Relaxed structures: AgBr

The outermost plane of Ag on both faces of a (110) film of AgBr was replaced by Na, Rb or Cs. The film has 14 atoms in its cell. They relaxed, at the in-plane lattice that an earlier step gave it.

A (110) film of AgBr, about 14 Å thick, relaxed in PBEsol (GPAW):
14
Lattice="4.0107 0 0 0 5.6721 0 0 0 25.037" pbc="T T F"
Br 2.005 0 6.421
Ag 2.005 2.836 6.711
Ag 0 0 8.346
Br 0 2.836 8.539
Br 2.005 0 10.48
Ag 2.005 2.836 10.556
Ag 0 0 12.518
Br 0 2.836 12.518
Ag 2.005 2.836 14.481
Br 2.005 0 14.557
Br 0 2.836 16.498
Ag 0 0 16.691
Ag 2.005 2.836 18.326
Br 2.005 0 18.616

A (110) film of AgBr, about 14 Å thick, relaxed in LDA (SIESTA):
14
Lattice="4.0107 0 0 0 5.6721 0 0 0 25.037" pbc="T T F"
Br 2.005 0 6.605
Ag 2.005 2.836 6.926
Ag 0 0 8.466
Br 0 2.836 8.693
Br 2.005 0 10.536
Ag 2.005 2.836 10.635
Ag 0 0 12.518
Br 0 2.836 12.518
Ag 2.005 2.836 14.402
Br 2.005 0 14.501
Br 0 2.836 16.344
Ag 0 0 16.571
Ag 2.005 2.836 18.111
Br 2.005 0 18.432

A (110) film of AgBr, about 14 Å thick, with Na for the outermost Ag, relaxed in PBEsol (GPAW):
14
Lattice="4.0107 0 0 0 5.6721 0 0 0 25.1489" pbc="T T F"
Br 2.005 0 6.395
Na 2.005 2.836 6.677
Ag 0 0 8.368
Br 0 2.836 8.636
Br 2.005 0 10.516
Ag 2.005 2.836 10.62
Ag 0 0 12.574
Br 0 2.836 12.574
Ag 2.005 2.836 14.529
Br 2.005 0 14.633
Br 0 2.836 16.513
Ag 0 0 16.781
Na 2.005 2.836 18.472
Br 2.005 0 18.754

A (110) film of AgBr, about 14 Å thick, with Rb for the outermost Ag, relaxed in PBEsol (GPAW):
14
Lattice="4.0107 0 0 0 5.6721 0 0 0 25.1489" pbc="T T F"
Rb 2.005 2.836 5.864
Br 2.005 0 6.595
Br 0 2.836 8.546
Ag 0 0 8.567
Ag 2.005 2.836 10.548
Br 2.005 0 10.569
Ag 0 0 12.574
Br 0 2.836 12.574
Br 2.005 0 14.58
Ag 2.005 2.836 14.6
Ag 0 0 16.582
Br 0 2.836 16.603
Br 2.005 0 18.554
Rb 2.005 2.836 19.285

A (110) film of AgBr, about 14 Å thick, with Rb for the outermost Ag, relaxed in LDA (SIESTA):
14
Lattice="4.0107 0 0 0 5.6721 0 0 0 25.1489" pbc="T T F"
Rb 2.005 2.836 6.128
Br 2.005 0 6.788
Ag 0 0 8.699
Br 0 2.836 8.686
Br 2.005 0 10.636
Ag 2.005 2.836 10.619
Ag 0 0 12.574
Br 0 2.836 12.574
Br 2.005 0 14.513
Ag 2.005 2.836 14.53
Ag 0 0 16.449
Br 0 2.836 16.463
Br 2.005 0 18.361
Rb 2.005 2.836 19.021

A (110) film of AgBr, about 14 Å thick, with Cs for the outermost Ag, relaxed in PBEsol (GPAW):
14
Lattice="4.0107 0 0 0 5.6721 0 0 0 25.1489" pbc="T T F"
Br 2.005 0 4.117
Cs 2.005 2.836 5.502
Br 0 2.836 8.541
Ag 0 0 8.667
Ag 2.005 2.836 10.521
Br 2.005 0 10.554
Ag 0 0 12.574
Br 0 2.836 12.574
Br 2.005 0 14.594
Ag 2.005 2.836 14.628
Ag 0 0 16.481
Br 0 2.836 16.608
Cs 2.005 2.836 19.646
Br 2.005 0 21.031
